Relaxed structures: BaPbCl4

In BaPbCl4, every Ba atom was replaced by Ca or Sr. Each began in the structure of BaPbCl4, and the atoms and the lattice relaxed within its symmetry.

BaPbCl4 (P4/mmm), relaxed in LDA (VASP):
{"group": "P4/mmm", "cell": {"a": 4.919, "c": 6.995}, "sites": [["Ba", "1a", 0, 0, 0], ["Cl", "4i", 0, 0.5, 0.2608], ["Pb", "1d", 0.5, 0.5, 0.5]]}

BaPbCl4 (P4/mmm), relaxed in r2SCAN-L (VASP):
{"group": "P4/mmm", "cell": {"a": 5.042, "c": 7.156}, "sites": [["Ba", "1a", 0, 0, 0], ["Cl", "4i", 0, 0.5, 0.2594], ["Pb", "1d", 0.5, 0.5, 0.5]]}

BaPbCl4 (P4/mmm), relaxed in rSCAN (VASP):
{"group": "P4/mmm", "cell": {"a": 5.036, "c": 7.165}, "sites": [["Ba", "1a", 0, 0, 0], ["Cl", "4i", 0, 0.5, 0.2616], ["Pb", "1d", 0.5, 0.5, 0.5]]}

BaPbCl4 (P4/mmm), relaxed in optB88-vdW (CP2K):
{"group": "P4/mmm", "cell": {"a": 5.092, "c": 7.215}, "sites": [["Ba", "1a", 0, 0, 0], ["Cl", "4i", 0, 0.5, 0.2579], ["Pb", "1d", 0.5, 0.5, 0.5]]}

CaPbCl4 (P4/mmm), unstable to distortion according to a learned potential, relaxed in PBEsol (our DFT code):
{"group": "P4/mmm", "cell": {"a": 4.782, "c": 6.808}, "sites": [["Ca", "1a", 0, 0, 0], ["Cl", "4i", 0, 0.5, 0.24], ["Pb", "1d", 0.5, 0.5, 0.5]]}

CaPbCl4 (P4/mmm), unstable to distortion according to a learned potential, relaxed in LDA (VASP):
{"group": "P4/mmm", "cell": {"a": 4.706, "c": 6.709}, "sites": [["Ca", "1a", 0, 0, 0], ["Cl", "4i", 0, 0.5, 0.2393], ["Pb", "1d", 0.5, 0.5, 0.5]]}

CaPbCl4 (P4/mmm), unstable to distortion according to a learned potential, relaxed in r2SCAN-L (VASP):
{"group": "P4/mmm", "cell": {"a": 4.815, "c": 6.863}, "sites": [["Ca", "1a", 0, 0, 0], ["Cl", "4i", 0, 0.5, 0.2393], ["Pb", "1d", 0.5, 0.5, 0.5]]}

CaPbCl4 (P4/mmm), unstable to distortion according to a learned potential, relaxed in rSCAN (VASP):
{"group": "P4/mmm", "cell": {"a": 4.817, "c": 6.851}, "sites": [["Ca", "1a", 0, 0, 0], ["Cl", "4i", 0, 0.5, 0.2414], ["Pb", "1d", 0.5, 0.5, 0.5]]}

CaPbCl4 (P4/mmm), unstable to distortion according to a learned potential, relaxed in optB88-vdW (CP2K):
{"group": "P4/mmm", "cell": {"a": 4.852, "c": 6.939}, "sites": [["Ca", "1a", 0, 0, 0], ["Cl", "4i", 0, 0.5, 0.2373], ["Pb", "1d", 0.5, 0.5, 0.5]]}

SrPbCl4 (P4/mmm), relaxed in PBEsol (our DFT code):
{"group": "P4/mmm", "cell": {"a": 4.889, "c": 6.914}, "sites": [["Cl", "4i", 0, 0.5, 0.2492], ["Pb", "1d", 0.5, 0.5, 0.5], ["Sr", "1a", 0, 0, 0]]}

SrPbCl4 (P4/mmm), relaxed in LDA (VASP):
{"group": "P4/mmm", "cell": {"a": 4.818, "c": 6.816}, "sites": [["Cl", "4i", 0, 0.5, 0.2495], ["Pb", "1d", 0.5, 0.5, 0.5], ["Sr", "1a", 0, 0, 0]]}

SrPbCl4 (P4/mmm), relaxed in r2SCAN-L (VASP):
{"group": "P4/mmm", "cell": {"a": 4.932, "c": 6.974}, "sites": [["Cl", "4i", 0, 0.5, 0.2488], ["Pb", "1d", 0.5, 0.5, 0.5], ["Sr", "1a", 0, 0, 0]]}

SrPbCl4 (P4/mmm), relaxed in rSCAN (VASP):
{"group": "P4/mmm", "cell": {"a": 4.927, "c": 6.967}, "sites": [["Cl", "4i", 0, 0.5, 0.2505], ["Pb", "1d", 0.5, 0.5, 0.5], ["Sr", "1a", 0, 0, 0]]}

SrPbCl4 (P4/mmm), relaxed in optB88-vdW (CP2K):
{"group": "P4/mmm", "cell": {"a": 4.973, "c": 7.038}, "sites": [["Cl", "4i", 0, 0.5, 0.2467], ["Pb", "1d", 0.5, 0.5, 0.5], ["Sr", "1a", 0, 0, 0]]}

SrPbCl4 (P4/mmm), held on the lattice of BaPbCl4, relaxed in r2SCAN (our DFT code):
{"group": "P4/mmm", "cell": {"a": 5.063, "c": 7.193}, "sites": [["Cl", "4i", 0, 0.5, 0.2499], ["Pb", "1d", 0.5, 0.5, 0.5], ["Sr", "1a", 0, 0, 0]]}

SrPbCl4 (P4/mmm), held on the lattice of BaPbCl4, relaxed in PBEsol (our DFT code):
{"group": "P4/mmm", "cell": {"a": 4.995, "c": 7.092}, "sites": [["Cl", "4i", 0, 0.5, 0.2498], ["Pb", "1d", 0.5, 0.5, 0.5], ["Sr", "1a", 0, 0, 0]]}

SrPbCl4 (P4/mmm), held on the lattice of BaPbCl4, relaxed in LDA (VASP):
{"group": "P4/mmm", "cell": {"a": 4.919, "c": 6.995}, "sites": [["Cl", "4i", 0, 0.5, 0.2502], ["Pb", "1d", 0.5, 0.5, 0.5], ["Sr", "1a", 0, 0, 0]]}

SrPbCl4 (P4/mmm), held on the lattice of BaPbCl4, relaxed in r2SCAN-L (VASP):
{"group": "P4/mmm", "cell": {"a": 5.042, "c": 7.156}, "sites": [["Cl", "4i", 0, 0.5, 0.2494], ["Pb", "1d", 0.5, 0.5, 0.5], ["Sr", "1a", 0, 0, 0]]}

SrPbCl4 (P4/mmm), held on the lattice of BaPbCl4, relaxed in rSCAN (VASP):
{"group": "P4/mmm", "cell": {"a": 5.036, "c": 7.165}, "sites": [["Cl", "4i", 0, 0.5, 0.2512], ["Pb", "1d", 0.5, 0.5, 0.5], ["Sr", "1a", 0, 0, 0]]}

SrPbCl4 (P4/mmm), held on the lattice of BaPbCl4, relaxed in optB88-vdW (CP2K):
{"group": "P4/mmm", "cell": {"a": 5.092, "c": 7.216}, "sites": [["Cl", "4i", 0, 0.5, 0.2469], ["Pb", "1d", 0.5, 0.5, 0.5], ["Sr", "1a", 0, 0, 0]]}
